Crystal record: AlTaSe4 (P2/m)

AlTaSe4 was derived from GaTaSe4 (P2/m; itself made from VS2 by substitution) by replacing Ga by Al.

How was it computed?
Structure relaxed by PBE+D3(BJ) in the program VASP.

Computing times, on virtual CPUs of a shared server
Method | k-points | One run
PBE+D3(BJ) (VASP) | 6×10×6 | 3.6 min on 1 CPU
One run is the wall time to compute the 6-atom cell from scratch, at fixed geometry with those k-points, plus any analysis of its bands, orbitals and charges, which differs between methods.

A machine-learned potential finds that this structure, once disturbed, distorts and gains at least 5 meV per atom. The density of states is a broadened average over interpolated bands, and can be 20% or more from the value at the Fermi level itself.

Where are the atoms?
data_AlTaSe4
_symmetry_space_group_name_H-M 'P2/m'
_symmetry_Int_Tables_number 10
_cell_length_a 5.944
_cell_length_b 3.519
_cell_length_c 6.297
_cell_angle_alpha 90
_cell_angle_beta 91.02
_cell_angle_gamma 90
loop_
_atom_site_label
_atom_site_fract_x
_atom_site_fract_y
_atom_site_fract_z
Al1 0 0.5 0.5
Se1 0.2676 0.5 0.1669
Se2 0.2472 0 0.6654
Ta1 0 0 0

What does the calculation predict?
Method | Formation energy (eV/atom) | Volume per atom (Å³) | Density of states at E_F (states/eV per atom)
PBE+D3(BJ) | −0.703 | 21.95 | 0.23

It has no band gap in PBE+D3(BJ), and the states at the Fermi level are mainly Se p and Ta d.